Relaxed structures from a DFT study of interstitial Pt in Y2O3 (Ia-3)

They can include metastable forms and reference structures, such as a clean host or a free molecule. Learned potentials proposed many of the starting structures, and made any amorphous part.

A periodic cell (O48PtY32, charge -2), relaxed in r2SCAN:
81
Lattice="0 0 -10.6087 0 10.6087 0 10.6087 0 0" pbc="T T T"
Y 5.19 0.002 -10.588
Y 7.918 2.389 -10.599
O 3.752 1.396 -9.58
O 9.053 9.255 -9.581
O 6.792 3.966 -9.532
O 1.501 6.723 -9.418
O 9.509 1.528 -9.257
O 1.042 3.86 -9.313
O 9.225 6.375 -9.18
O 6.352 6.822 -9.233
O 4.236 9.12 -9.248
O 6.629 1.063 -9.115
O 3.913 4.262 -9.143
O 1.313 9.584 -9.15
Y 5.273 2.684 -8.316
Y 10.576 7.953 -8.332
Y 8.26 0.02 -7.987
Y 2.306 5.316 -7.988
Y 7.615 5.36 -7.979
Y 2.967 10.588 -8.036
Y 10.585 2.707 -7.713
Y 5.304 7.988 -7.644
O 1.399 1.121 -6.934
O 9.188 4.252 -6.867
O 3.95 6.357 -6.843
O 6.666 9.6 -6.793
O 4.245 1.504 -6.724
O 6.32 3.85 -6.7
O 0.999 6.82 -6.718
O 9.537 9.132 -6.713
O 9.133 1.394 -6.415
O 1.455 3.936 -6.432
O 3.79 9.244 -6.406
O 6.823 6.74 -6.334
Y 0.12 0.013 -5.514
Y 2.649 2.381 -5.358
Y 10.569 5.301 -5.392
Y 2.65 7.581 -5.368
Y 5.239 0.019 -5.34
Y 7.928 2.978 -5.344
Y 5.295 5.351 -5.304
Y 7.995 8.36 -5.252
O 6.658 1.465 -4.302
O 3.796 3.973 -4.332
O 9.14 6.678 -4.293
O 1.59 9.198 -4.314
O 1.449 6.182 -4.074
O 1.07 1.544 -4.047
O 9.511 3.802 -3.997
O 4.251 6.839 -3.929
O 6.309 9.175 -3.935
O 3.893 1.095 -3.842
O 6.652 4.291 -3.848
Pt 9.571 10.019 -3.229
Y 5.196 2.762 -3.038
Y 0.236 7.664 -2.893
Y 2.248 0.027 -2.706
Y 8.274 5.314 -2.686
Y 7.245 0.151 -2.571
Y 2.895 5.426 -2.553
Y 10.525 2.606 -2.385
Y 5.287 7.962 -2.3
O 1.351 4.057 -1.611
O 6.675 6.343 -1.53
O 3.875 9.598 -1.55
O 9.055 1.128 -1.425
O 4.205 3.885 -1.391
O 1.488 6.689 -1.442
O 9.408 6.803 -1.428
O 0.987 9.264 -1.419
O 6.177 1.639 -1.315
O 1.417 1.373 -1.073
O 9.1 3.955 -1.101
O 4.016 6.751 -0.963
O 6.675 9.266 -0.994
Y 0.139 5.441 -0.193
Y 10.537 0.008 -0.052
Y 2.599 2.987 -0.061
Y 2.517 8.2 -0.149
Y 5.317 5.319 -0.011
Y 7.93 7.635 -0.048

A periodic cell (O48PtY32, charge -3, atomic moments summing to 0.6 μB), relaxed in r2SCAN:
81
Lattice="0 0 -10.6087 0 10.6087 0 10.6087 0 0" pbc="T T T"
Y 10.546 0.045 -10.602
Y 2.624 3.007 -10.562
Y 0.061 5.362 -10.562
Y 5.284 0.05 -10.498
Y 2.599 8.378 -10.549
O 9.042 9.247 -9.585
O 3.777 1.437 -9.462
O 1.487 6.752 -9.474
O 6.812 3.942 -9.345
O 6.346 6.818 -9.283
O 9.573 1.515 -9.205
O 1.068 3.874 -9.172
O 4.205 9.153 -9.159
O 6.657 1.123 -9.053
O 3.934 4.292 -9.095
O 9.214 6.406 -9.117
O 1.295 9.632 -9.056
Y 10.554 7.993 -8.262
Y 5.284 2.71 -8.212
Y 8.26 0.04 -7.96
Y 2.94 0.061 -7.909
Y 2.341 5.368 -7.914
Y 7.613 5.377 -7.924
Y 10.602 2.685 -7.614
Y 5.292 8.011 -7.615
O 9.246 4.304 -6.806
O 3.93 6.429 -6.79
O 6.642 9.62 -6.775
O 1.342 1.101 -6.744
O 6.317 3.886 -6.654
O 1.023 6.845 -6.664
O 9.506 9.147 -6.657
O 4.203 1.561 -6.624
O 9.088 1.403 -6.38
O 6.79 6.763 -6.366
O 3.777 9.298 -6.39
O 1.525 3.979 -6.329
Y 10.537 0.052 -5.281
Y 7.945 3.024 -5.346
Y 0.021 5.346 -5.294
Y 2.647 7.742 -5.252
Y 5.205 0.069 -5.209
Y 2.681 2.4 -5.217
Y 5.342 5.408 -5.24
Y 7.902 8.317 -5.215
O 9.169 6.689 -4.308
O 1.321 9.26 -4.302
O 6.814 1.454 -4.223
O 3.875 4.02 -4.225
O 9.665 3.73 -3.952
O 6.823 4.311 -4.018
O 4.164 6.868 -3.971
O 1.047 1.504 -3.916
O 6.342 9.281 -3.938
O 1.362 6.377 -3.785
O 9.182 9.587 -3.773
O 3.906 1.197 -3.738
Y 10.557 7.953 -2.995
Y 5.482 2.863 -2.841
Y 2.309 10.604 -2.714
Y 7.565 0.043 -2.613
Y 8.481 5.048 -2.57
Y 3.021 5.39 -2.607
Y 4.913 8.429 -2.479
Pt 6.311 6.343 -2.295
Y 0.084 2.636 -2.247
O 9.204 1.078 -1.499
O 1.398 4.318 -1.478
O 6.255 1.363 -1.351
O 6.835 3.931 -1.39
O 9.556 6.757 -1.357
O 0.969 9.13 -1.367
O 4.092 3.802 -1.33
O 3.748 9.834 -1.231
O 1.471 1.387 -0.994
O 3.671 6.822 -1.046
O 6.7 9.299 -0.998
O 9.409 3.849 -0.877
Y 7.838 2.463 -0.089
Y 5.404 5.14 -0.054
Y 7.878 7.657 -0.081

A periodic cell (O48PtY32, charge -4), relaxed in r2SCAN:
81
Lattice="0 0 -10.6087 0 10.6087 0 10.6087 0 0" pbc="T T T"
Y 5.169 0.013 -10.575
Y 7.925 2.381 -10.585
O 3.721 1.405 -9.571
O 6.803 3.98 -9.518
O 9.04 9.227 -9.521
O 1.499 6.717 -9.405
O 9.517 1.507 -9.271
O 1.064 3.848 -9.322
O 3.922 4.268 -9.152
O 9.238 6.371 -9.192
O 6.365 6.84 -9.245
O 4.218 9.123 -9.233
O 1.291 9.563 -9.167
O 6.621 1.07 -9.097
Y 5.278 2.693 -8.312
Y 10.57 7.955 -8.313
Y 8.273 0.016 -7.972
Y 2.317 5.319 -7.991
Y 7.632 5.385 -7.975
Y 2.923 10.587 -8.037
Y 10.587 2.695 -7.731
Y 5.328 7.999 -7.643
O 1.414 1.182 -6.944
O 9.198 4.26 -6.871
O 4.251 1.499 -6.751
O 3.965 6.36 -6.842
O 6.67 9.606 -6.785
O 6.328 3.848 -6.696
O 1.018 6.826 -6.714
O 9.545 9.138 -6.667
O 9.14 1.42 -6.492
O 1.465 3.965 -6.444
O 3.784 9.242 -6.421
O 6.834 6.759 -6.321
Y 0.124 0.021 -5.442
Y 5.231 0.032 -5.355
Y 2.678 2.415 -5.391
Y 10.576 5.313 -5.388
Y 2.651 7.589 -5.356
Y 7.973 2.914 -5.314
Y 5.328 5.359 -5.3
Y 8.02 8.404 -5.16
O 6.589 1.489 -4.335
O 3.817 3.996 -4.335
O 9.14 6.667 -4.317
O 1.599 9.215 -4.327
O 1.205 1.615 -4.064
O 1.443 6.207 -4.066
O 9.536 3.828 -4.01
O 4.252 6.835 -3.923
O 6.225 9.199 -3.935
O 3.911 1.098 -3.843
O 6.662 4.282 -3.844
Pt 9.467 10.044 -3.193
Y 5.196 2.761 -3.043
Y 0.193 7.718 -2.833
Y 2.254 0.038 -2.715
Y 8.294 5.291 -2.7
Y 7.205 0.13 -2.569
Y 2.87 5.422 -2.551
Y 10.466 2.5 -2.453
Y 5.284 7.972 -2.289
O 1.338 4.021 -1.647
O 6.687 6.338 -1.546
O 3.887 9.617 -1.55
O 9.014 1.137 -1.376
O 4.196 3.892 -1.388
O 1.495 6.671 -1.416
O 9.446 6.671 -1.421
O 1.105 9.249 -1.419
O 6.155 1.654 -1.295
O 1.381 1.348 -1.085
O 9.088 3.915 -1.118
O 4.027 6.748 -0.954
O 6.58 9.251 -0.918
Y 0.156 5.395 -0.2
Y 7.991 7.687 -0.155
Y 10.437 10.519 -0.163
Y 2.57 2.963 -0.093
Y 2.531 8.194 -0.134
Y 5.341 5.327 -0.011

A periodic cell (O48PtY32, charge -3, atomic moments summing to 0.6 μB), relaxed in r2SCAN:
81
Lattice="0 0 -10.6087 0 10.6087 0 10.6087 0 0" pbc="T T T"
Y 5.183 0.007 -10.584
Y 7.923 2.381 -10.595
O 3.738 1.398 -9.576
O 6.8 3.972 -9.527
O 9.044 9.237 -9.549
O 1.497 6.719 -9.41
O 9.515 1.516 -9.264
O 1.053 3.854 -9.317
O 9.229 6.372 -9.185
O 6.36 6.833 -9.244
O 4.226 9.126 -9.241
O 1.298 9.578 -9.16
O 6.627 1.067 -9.104
O 3.915 4.265 -9.148
Y 5.276 2.691 -8.318
Y 10.574 7.954 -8.324
Y 8.271 0.019 -7.978
Y 2.312 5.319 -7.99
Y 7.619 5.372 -7.978
Y 2.942 10.59 -8.034
Y 10.588 2.698 -7.72
Y 5.313 7.992 -7.646
O 1.405 1.15 -6.934
O 9.192 4.258 -6.871
O 3.958 6.359 -6.842
O 6.672 9.598 -6.788
O 4.255 1.5 -6.742
O 6.323 3.849 -6.698
O 1.007 6.825 -6.716
O 9.542 9.133 -6.685
O 9.134 1.41 -6.455
O 1.461 3.952 -6.439
O 3.789 9.244 -6.415
O 6.833 6.755 -6.327
Y 0.117 0.025 -5.466
Y 2.671 2.399 -5.38
Y 10.573 5.306 -5.39
Y 2.65 7.585 -5.364
Y 5.236 0.028 -5.348
Y 7.948 2.95 -5.332
Y 5.312 5.358 -5.302
Y 8.009 8.384 -5.202
O 6.626 1.477 -4.318
O 3.809 3.987 -4.335
O 9.142 6.675 -4.299
O 1.598 9.214 -4.328
O 1.16 1.591 -4.056
O 1.441 6.202 -4.067
O 9.523 3.814 -4.005
O 4.248 6.838 -3.925
O 6.267 9.181 -3.937
O 3.908 1.095 -3.843
O 6.656 4.287 -3.847
Pt 9.517 10.04 -3.211
Y 5.198 2.762 -3.042
Y 0.209 7.704 -2.857
Y 2.253 0.034 -2.711
Y 8.283 5.297 -2.692
Y 7.22 0.136 -2.572
Y 2.877 5.422 -2.551
Y 10.495 2.544 -2.422
Y 5.282 7.968 -2.294
O 1.339 4.033 -1.632
O 6.679 6.34 -1.541
O 3.882 9.606 -1.549
O 9.031 1.128 -1.399
O 4.199 3.887 -1.391
O 1.489 6.679 -1.429
O 9.426 6.729 -1.421
O 1.058 9.258 -1.416
O 6.166 1.646 -1.307
O 1.396 1.357 -1.074
O 9.095 3.932 -1.111
O 4.021 6.749 -0.957
O 6.625 9.256 -0.956
Y 0.147 5.415 -0.197
Y 2.583 2.974 -0.076
Y 7.956 7.656 -0.097
Y 2.524 8.193 -0.138
Y 10.481 10.567 -0.11
Y 5.327 5.319 -0.011

A periodic cell (O48PtY32, charge -1, atomic moments summing to 0.8 μB), relaxed in r2SCAN:
81
Lattice="0 0 -10.6087 0 10.6087 0 10.6087 0 0" pbc="T T T"
Y 10.592 0.017 -10.59
Y 5.193 10.598 -10.602
O 3.759 1.389 -9.588
O 6.811 3.933 -9.562
O 9.068 9.262 -9.561
O 1.492 6.728 -9.404
O 9.502 1.538 -9.283
O 1.048 3.859 -9.311
O 4.224 9.117 -9.253
O 9.224 6.378 -9.167
O 6.345 6.81 -9.236
O 6.633 1.056 -9.142
O 3.92 4.264 -9.139
O 1.317 9.58 -9.131
Y 5.276 2.676 -8.327
Y 10.573 7.951 -8.308
Y 8.244 0.025 -7.994
Y 2.303 5.314 -7.981
Y 7.609 5.34 -8
Y 2.97 10.594 -8.031
Y 10.574 2.728 -7.722
Y 5.271 7.975 -7.662
O 1.379 1.121 -6.932
O 9.182 4.263 -6.864
O 3.924 6.368 -6.827
O 6.647 9.578 -6.824
O 4.244 1.501 -6.735
O 6.31 3.851 -6.713
O 0.995 6.824 -6.706
O 9.519 9.144 -6.653
O 9.11 1.408 -6.427
O 1.442 3.938 -6.428
O 6.81 6.725 -6.352
O 3.768 9.25 -6.391
Y 0.09 0.075 -5.517
Y 5.237 0.022 -5.364
Y 2.655 2.387 -5.371
Y 10.565 5.314 -5.389
Y 2.622 7.598 -5.359
Y 7.917 2.999 -5.348
Y 5.269 5.342 -5.309
Y 7.929 8.292 -5.324
O 6.667 1.45 -4.324
O 3.79 3.97 -4.328
O 9.143 6.742 -4.267
O 1.451 9.208 -4.305
O 1.438 6.193 -4.058
O 1.083 1.562 -4.049
O 9.513 3.825 -3.999
O 6.358 9.149 -3.963
O 3.898 1.077 -3.857
O 6.647 4.293 -3.854
O 4.24 6.85 -3.935
Y 5.201 2.753 -3.049
Pt 9.755 10.224 -2.985
Y 0.234 7.655 -2.846
Y 2.265 0.031 -2.701
Y 8.269 5.313 -2.683
Y 7.236 0.111 -2.624
Y 2.899 5.426 -2.552
Y 10.565 2.648 -2.399
Y 5.291 7.947 -2.305
O 1.367 4.066 -1.599
O 3.881 9.585 -1.565
O 9.091 1.036 -1.518
O 6.679 6.341 -1.525
O 6.204 1.595 -1.357
O 4.22 3.87 -1.395
O 1.488 6.685 -1.427
O 9.402 6.788 -1.408
O 0.991 9.27 -1.4
O 1.432 1.374 -1.073
O 9.105 3.919 -1.116
O 4.022 6.745 -0.963
O 6.686 9.258 -1.015
Y 0.141 5.438 -0.171
Y 2.614 2.991 -0.054
Y 2.529 8.185 -0.14
Y 7.912 2.365 -0.025
Y 5.324 5.307 -0.019
Y 7.93 7.64 -0.032

A periodic cell (O96PtY64, charge +4), relaxed in r2SCAN:
161
Lattice="-10.6087 -10.6087 0 -10.6087 0 -10.6087 0 -10.6087 -10.6087" pbc="T T T"
O -12.292 -12.059 -19.946
O -14.641 -14.23 -19.767
O -17.274 -16.915 -19.743
Y -13.569 -16.159 -18.585
Pt -13.261 -13.261 -18.566
Y -12.952 -10.363 -18.546
Y -16.159 -13.28 -18.257
Y -10.577 -7.935 -18.204
O -14.463 -11.881 -17.597
O -17.287 -14.917 -17.387
O -11.881 -12.291 -17.364
O -9.248 -9.606 -17.388
O -16.964 -19.71 -17.299
O -14.856 -17.405 -17.295
O -14.23 -14.463 -17.185
O -19.721 -17.305 -16.952
O -12.083 -9.234 -16.909
Y -13.24 -18.252 -15.883
Y -15.953 -15.983 -15.88
Y -18.586 -13.622 -15.882
Y -7.95 -8.311 -15.917
Y -10.576 -10.569 -15.843
Y -13.28 -12.952 -15.668
O -14.427 -19.831 -14.871
O -17.394 -17.287 -14.891
O -9.128 -11.983 -14.875
O -14.439 -9.247 -14.91
O -12.12 -14.557 -14.837
O -16.916 -14.439 -14.552
O -11.648 -17.406 -14.537
O -14.917 -12.083 -14.539
O -9.586 -9.128 -14.539
O -11.647 -6.801 -14.521
O -14.538 -16.952 -14.432
O -19.825 -14.874 -14.417
O -9.233 -14.874 -14.42
O -11.99 -11.666 -14.421
O -6.692 -9.555 -14.421
Y -15.916 -18.577 -13.596
Y -10.578 -13.281 -13.574
Y -18.211 -15.909 -13.254
Y -2.988 -10.588 -13.295
Y -12.899 -5.335 -13.282
Y -12.925 -15.933 -13.227
Y -13.623 -10.577 -13.24
Y -8.292 -10.605 -13.249
Y -10.606 -18.553 -12.926
Y -15.926 -13.265 -12.895
Y -5.335 -13.24 -12.948
Y -10.612 -7.963 -12.907
O -11.984 -20.178 -12.09
O -9.221 -16.966 -12.101
O -14.541 -14.864 -12.108
O -17.306 -11.647 -12.106
O -6.681 -11.648 -12.102
O -11.995 -9.557 -12.116
O -9.235 -6.327 -12.089
O -11.647 -14.43 -11.981
O -20.215 -12.083 -11.971
O -9.567 -12.095 -11.995
O -14.874 -9.112 -12.001
O -4.266 -9.116 -11.985
O -6.358 -6.796 -11.997
O -11.605 -3.83 -11.983
O -12.095 -17.299 -11.651
O -17.42 -14.527 -11.659
O -14.426 -11.979 -11.667
O -3.794 -11.964 -11.685
O -9.117 -9.221 -11.663
O -6.786 -14.538 -11.647
O -12.083 -6.665 -11.612
Y -13.241 -2.961 -10.855
Y -7.963 -18.211 -10.605
Y -15.91 -15.907 -10.607
Y -10.611 -15.909 -10.602
Y -13.257 -13.597 -10.603
Y -18.545 -12.899 -10.64
Y -7.991 -12.925 -10.629
Y -15.913 -10.608 -10.609
Y -10.615 -10.61 -10.606
Y -5.317 -10.596 -10.621
Y -13.257 -8.322 -10.622
Y -2.673 -8.269 -10.639
Y -7.945 -7.621 -10.612
Y -10.539 -5.337 -10.649
O -9.11 -14.54 -9.56
O -12.104 -11.981 -9.566
O -17.41 -9.216 -9.57
O -6.798 -9.233 -9.57
O -14.439 -6.678 -9.613
O -3.821 -6.676 -9.57
O -9.116 -3.923 -9.552
O -6.381 -12.119 -9.254
O -9.558 -17.42 -9.223
O -14.87 -14.418 -9.237
O -16.972 -12.095 -9.239
O -11.657 -9.11 -9.236
O -1.057 -9.116 -9.227
O -9.57 -6.785 -9.234
O -11.981 -14.87 -9.114
O -9.236 -11.647 -9.126
O -14.543 -9.55 -9.122
O -3.949 -9.532 -9.098
O -6.69 -6.346 -9.122
O -9.235 -0.996 -9.135
O -12.059 -4.032 -8.926
Y -10.614 -13.257 -8.293
Y -15.945 -7.977 -8.318
Y -5.325 -7.922 -8.292
Y -10.363 -2.633 -8.266
Y -8.322 -15.926 -7.961
Y -18.2 -10.596 -7.953
Y -12.924 -10.614 -7.953
Y -7.644 -10.578 -7.977
Y -2.989 -5.299 -7.96
Y -8.269 -5.335 -7.936
Y -10.588 -7.991 -7.621
Y -5.299 -2.655 -7.62
O -14.541 -11.652 -6.8
O -9.223 -9.567 -6.791
O -11.964 -6.381 -6.815
O -1.37 -6.363 -6.791
O -6.677 -4.265 -6.787
O -9.55 -14.426 -6.674
O -11.652 -12.103 -6.676
O -6.343 -9.127 -6.679
O -4.256 -6.803 -6.677
O -9.532 -3.793 -6.66
O -6.796 -11.99 -6.362
O -6.803 -1.373 -6.353
O -12.092 -9.236 -6.343
O -9.116 -6.68 -6.344
O -3.81 -3.932 -6.348
Y -13.265 -12.924 -5.31
Y -15.911 -10.612 -5.311
Y -10.612 -10.615 -5.306
Y -5.374 -10.575 -5.264
Y -7.969 -8.292 -5.301
Y -2.656 -7.591 -5.292
Y -10.596 -5.317 -5.292
Y -5.298 -5.302 -5.308
Y 0 -5.304 -5.304
Y -7.922 -2.988 -5.284
O -9.101 -11.994 -4.254
O -6.797 -6.692 -4.251
O -1.487 -3.934 -4.246
O -9.555 -9.116 -3.917
O -6.346 -3.818 -3.918
O -4.266 -1.483 -3.932
O -11.981 -11.657 -3.805
O -6.678 -9.586 -3.824
O -3.919 -6.355 -3.797
Y -10.596 -13.257 -3.018
Y -5.301 -7.95 -3.006
Y -8.311 -10.612 -2.659
Y -7.622 -5.307 -2.664
O -3.923 -4.247 -1.493
O -6.327 -6.785 -1.374
O -9.129 -9.235 -1.022
Y -5.338 -5.344 -0.07
Y -10.569 -10.539 -0.033

A periodic cell (O96PtY64, charge +2), relaxed in r2SCAN:
161
Lattice="-10.6087 -10.6087 0 -10.6087 0 -10.6087 0 -10.6087 -10.6087" pbc="T T T"
O -15.073 -14.583 -19.963
O -12.246 -12.067 -19.945
O -17.326 -16.996 -19.759
Y -13.676 -16.113 -18.644
Pt -13.261 -13.261 -18.565
Y -12.846 -10.409 -18.486
Y -16.076 -13.344 -18.341
Y -10.565 -7.913 -18.192
O -14.397 -11.84 -17.547
O -17.286 -14.914 -17.396
O -9.197 -9.526 -17.371
O -16.945 -19.727 -17.291
O -14.899 -17.407 -17.301
O -14.277 -14.456 -17.185
O -11.449 -11.939 -17.167
O -19.706 -17.27 -16.946
O -12.047 -9.146 -16.889
Y -13.257 -18.234 -15.914
Y -15.912 -15.916 -15.893
Y -18.573 -13.609 -15.906
Y -15.929 -10.638 -15.921
Y -7.914 -8.266 -15.905
Y -13.114 -12.857 -15.778
Y -10.534 -10.512 -15.814
O -14.41 -19.83 -14.861
O -17.357 -17.249 -14.88
O -12.094 -14.528 -14.858
O -14.421 -9.263 -14.927
O -9.06 -11.951 -14.815
O -11.655 -17.411 -14.552
O -14.828 -12.115 -14.567
O -16.933 -14.41 -14.547
O -9.487 -9.021 -14.476
O -11.646 -6.784 -14.509
O -14.52 -16.932 -14.443
O -19.83 -14.862 -14.41
O -9.243 -14.879 -14.429
O -6.65 -9.532 -14.406
O -11.937 -11.634 -14.343
Y -15.89 -18.55 -13.59
Y -10.549 -13.258 -13.566
Y -13.606 -10.591 -13.25
Y -3.005 -10.609 -13.271
Y -12.917 -5.323 -13.271
Y -18.213 -15.892 -13.25
Y -12.908 -15.913 -13.25
Y -8.263 -10.56 -13.222
Y -5.365 -13.264 -12.956
Y -10.632 -18.58 -12.932
Y -15.9 -13.259 -12.919
Y -10.599 -7.924 -12.88
O -12.002 -20.199 -12.078
O -9.263 -16.99 -12.115
O -14.532 -14.871 -12.108
O -17.301 -11.66 -12.111
O -6.67 -11.643 -12.092
O -11.981 -9.546 -12.115
O -9.244 -6.277 -12.053
O -11.638 -14.421 -11.987
O -20.198 -12.112 -11.975
O -9.55 -12.077 -11.974
O -14.877 -9.13 -12.012
O -4.258 -9.111 -11.97
O -6.359 -6.786 -11.99
O -11.694 -3.798 -11.955
O -12.113 -17.301 -11.66
O -6.853 -14.571 -11.706
O -17.403 -14.522 -11.654
O -14.421 -11.985 -11.667
O -3.819 -11.994 -11.663
O -9.119 -9.196 -11.616
O -12.101 -6.651 -11.595
Y -13.408 -3.056 -10.743
Y -8 -18.256 -10.617
Y -15.905 -15.902 -10.603
Y -10.612 -15.916 -10.611
Y -13.254 -13.6 -10.608
Y -18.558 -12.913 -10.615
Y -7.973 -12.932 -10.633
Y -15.921 -10.624 -10.614
Y -10.607 -10.604 -10.601
Y -5.297 -10.597 -10.599
Y -13.262 -8.34 -10.626
Y -2.657 -8.288 -10.608
Y -7.952 -7.59 -10.59
Y -10.594 -5.275 -10.6
O -9.112 -14.54 -9.566
O -12.101 -11.984 -9.569
O -17.425 -9.252 -9.576
O -6.786 -9.219 -9.568
O -14.476 -6.767 -9.632
O -3.815 -6.678 -9.566
O -9.141 -3.897 -9.522
O -6.376 -12.094 -9.262
O -9.578 -17.403 -9.23
O -14.866 -14.412 -9.234
O -16.972 -12.108 -9.231
O -11.66 -9.117 -9.23
O -1.014 -9.115 -9.22
O -9.587 -6.763 -9.225
O -11.985 -14.87 -9.123
O -9.232 -11.657 -9.121
O -14.547 -9.593 -9.128
O -3.904 -9.548 -9.068
O -6.685 -6.336 -9.108
O -9.236 -0.999 -9.126
O -12.125 -4.074 -8.974
Y -10.61 -13.263 -8.301
Y -15.957 -8 -8.33
Y -5.306 -7.94 -8.292
Y -10.446 -2.569 -8.181
Y -8.306 -15.926 -7.973
Y -12.924 -10.62 -7.956
Y -7.623 -10.599 -7.98
Y -2.989 -5.293 -7.956
Y -18.216 -10.596 -7.94
Y -8.291 -5.315 -7.933
Y -10.608 -7.973 -7.621
Y -5.303 -2.651 -7.612
O -14.537 -11.652 -6.789
O -9.229 -9.578 -6.805
O -12.009 -6.365 -6.845
O -1.367 -6.321 -6.785
O -6.681 -4.256 -6.792
O -9.551 -14.414 -6.682
O -11.656 -12.11 -6.679
O -6.326 -9.15 -6.688
O -4.253 -6.796 -6.683
O -9.538 -3.82 -6.651
O -6.773 -12.016 -6.391
O -12.099 -9.236 -6.346
O -9.128 -6.695 -6.345
O -3.812 -3.929 -6.344
O -6.801 -1.373 -6.346
Y -10.602 -15.898 -5.299
Y -13.268 -12.922 -5.304
Y -15.91 -10.607 -5.301
Y -10.617 -10.62 -5.31
Y -7.961 -8.323 -5.322
Y -2.651 -7.574 -5.287
Y -10.616 -5.316 -5.314
Y -5.307 -5.309 -5.312
Y -7.941 -2.981 -5.28
O -9.119 -12 -4.259
O -6.795 -6.717 -4.297
O -1.493 -3.929 -4.246
O -6.67 -9.636 -3.86
O -9.554 -9.127 -3.923
O -6.364 -3.837 -3.939
O -4.275 -1.492 -3.925
O -11.991 -11.651 -3.805
O -3.932 -6.367 -3.798
Y -10.622 -13.263 -2.994
Y -5.315 -7.989 -3.033
Y -8.309 -10.63 -2.663
Y -7.65 -5.353 -2.691
O -3.977 -4.28 -1.57
O -6.427 -6.892 -1.437
O -9.165 -9.273 -1.033
Y -5.379 -5.402 -0.099
Y -10.611 -10.606 -0.02
